Relaxed structures: CaMn2Pb2

In CaMn2Pb2, the spins of the Mn atoms were started parallel, alternating in sign from one plane of Mn to the next, or absent. The atoms, the lattice and the sizes of the moments relaxed in each state.

CaMn2Pb2 (I4/mmm), spins ferromagnetic, relaxed in PBE (VASP):
{"group": "I4/mmm", "cell": {"a": 4.516, "c": 12.488}, "sites": [["Ca", "2a", 0, 0, 0], ["Mn", "4d", 0, 0.5, 0.25], ["Pb", "4e", 0, 0, 0.3768]]}

CaMn2Pb2 (I4/mmm), spins alternating (001) planes, relaxed in PBE (VASP):
{"group": "I4/mmm", "cell": {"a": 4.517, "c": 12.412}, "sites": [["Ca", "2a", 0, 0, 0], ["Mn", "4d", 0, 0.5, 0.25], ["Pb", "4e", 0, 0, 0.3766]]}

CaMn2Pb2 (I4/mmm), spins alternating (100) planes, relaxed in PBE (VASP):
{"group": "I4/mmm", "cell": {"a": 4.378, "c": 12.93}, "sites": [["Ca", "2a", 0, 0, 0], ["Mn", "4d", 0, 0.5, 0.25], ["Pb", "4e", 0, 0, 0.3807]]}

CaMn2Pb2 (started in I4/mmm), spins alternating (110) planes, relaxed in PBE (VASP):
{"group": "Fmmm", "cell": {"a": 6.173, "b": 6.369, "c": 12.743}, "sites": [["Ca", "4a", 0, 0, 0], ["Mn", "8f", 0.25, 0.25, 0.25], ["Pb", "8i", 0, 0, 0.3813]]}
